Computed properties of MgSn3O4 (Cmcm)

MgSn3O4 was derived from MgZn3O4 (Cmcm; itself made from ZnO by substitution) by replacing Zn by Sn.

How was it computed?
Structure relaxed by PBEsol in our DFT code. Relaxed separately: the machine-learned potential MACE-MPA-0.

Computing times, on virtual CPUs of a shared AMD EPYC server
Method | k-points | One run
PBEsol (our DFT code) | 6×6×5 | 86 s on 1 CPU
r2SCAN (VASP) | 6×6×5 | not given
HSE06 (our DFT code) | 4×4×3 | 2.6 min on 2 CPUs
MACE-MPA-0 | n/a | 1 s on 1 CPU
One run is the wall time to compute the 16-atom cell from scratch, at fixed geometry with those k-points, plus any analysis of its bands, orbitals and charges, which differs between methods.

The cell's proportions changed by 46% as it relaxed. A machine-learned potential finds that this structure, once disturbed, distorts and gains at least 63 meV per atom. The density of states is a broadened average over interpolated bands, and can be 20% or more from the value at the Fermi level itself.

Where are the atoms?
data_MgSn3O4
_symmetry_space_group_name_H-M 'Cmcm'
_symmetry_Int_Tables_number 63
_cell_length_a 7.121
_cell_length_b 8.68
_cell_length_c 8.677
_cell_angle_alpha 90
_cell_angle_beta 90
_cell_angle_gamma 90
loop_
_atom_site_label
_atom_site_fract_x
_atom_site_fract_y
_atom_site_fract_z
O1 0 0.1407 0.5631
O2 0.2919 0.0739 0.25
Mg1 0 0.7318 0.25
Sn1 0.2235 0 0
Sn2 0 0.3764 0.25

What does the calculation predict?
Method | Formation energy (eV/atom) | Volume per atom (Å³) | Density of states within 0.4 eV of E_F (states/eV per atom) | Highest phonon at Γ (cm⁻¹)
PBEsol | −1.404 | 16.76 | 0.16 | 617
MACE-MPA-0 | −1.522 | 18.30 | n/a | 564

It has no band gap in PBEsol, and the states at the Fermi level are mainly Sn p, O p and Sn s.

What is known of its stability?
At 0 K, PBEsol finds it unstable, with imaginary vibration at the zone centre (down to 118i cm⁻¹).